VAg (P4/nmm)

VAg was modelled from TiAg (P4/nmm) by replacing Ti by V.

Method
r2SCAN: meta-GGA DFT (our DFT code), gave the structure
HSE06: hybrid DFT (our DFT code), relaxed for itself
PBEsol: plane-wave DFT (our DFT code), relaxed for itself
PET-OMat-S: machine-learned potential, relaxed for itself

Computing times, on virtual CPUs of a shared AMD EPYC server
Method | k-points | One run
r2SCAN (our DFT code) | 14×14×5 | 36 s on 1 CPU
r2SCAN (GPAW) | 14×14×5 | not given
PBEsol (our DFT code) | 14×14×5 | 27 s on 1 CPU
revTPSS (VASP) | 14×14×5 | not given
TM (VASP) | 14×14×5 | not given
HSE06 (our DFT code) | 11×11×4 | 53 s on 4 CPUs
HISS (our DFT code) | 11×11×4 | 53 s on 4 CPUs
PET-OMat-S | n/a | under 1 s on 1 CPU
PBEsol+DMFT (w2dynamics) | 20×20×6 | not given
One run is the wall time to compute the 4-atom cell from scratch, at fixed geometry with those k-points, plus any analysis of its bands, orbitals and charges, which differs between methods. DMFT's k-points and times are for primitive cells, which can have fewer atoms, and one run covers its bands and all the iterations of its loop.

A machine-learned potential finds that this structure, once disturbed, distorts and gains at least 70 meV per atom. The Fermi velocity is from interpolated bands, which at times puts it 10 to 20% too low. HSE06 tends to make a metal's bands too wide and its moments too large, so a GGA is often nearer to measurement. The density of states is a broadened average over interpolated bands, and can be 20% or more from the value at the Fermi level itself.

Structure
The crystal is tetragonal (P4/nmm). Its primitive cell in POSCAR format:
VAg
1.0
2.6376 0 0
0 2.6376 0
0 0 8.7818
V Ag
2 2
Direct
0.5 0 0.1136
0 0.5 0.8864
0.5 0 0.6343
0 0.5 0.3657

Stability
At 0 K, PBEsol finds it unstable against strain. In r2SCAN it is unstable against its elements.

Properties
Formation energy (eV/atom): r2SCAN gives 0.236, HSE06 gives 0.257, PBEsol gives 0.213, PET-OMat-S gives 0.226
Volume per atom (Å³): r2SCAN gives 15.27, HSE06 gives 15.32, PBEsol gives 14.86, PET-OMat-S gives 15.54
Density of states at E_F (states/eV per atom): r2SCAN gives 0.89, HSE06 gives 0.64, PBEsol gives 0.96
Highest phonon at Γ (cm⁻¹): HSE06 gives 326, PBEsol gives 305, PET-OMat-S gives 281
Mean Fermi velocity (10⁵ m/s): r2SCAN gives 3.5, HSE06 gives 4.1, PBEsol gives 3.3

It has no band gap in r2SCAN, and the states at the Fermi level are mainly V d. It has none in HSE06 or HISS either. Dynamical mean-field theory (PBEsol+DMFT in w2dynamics; U = 4.9 eV and J = 0.64 eV on V d) describes the paramagnet at 600 K. Such results depend on U and J. The paramagnet is a Fermi liquid. It has a mass enhancement of 1.4 and no large unscreened d moment.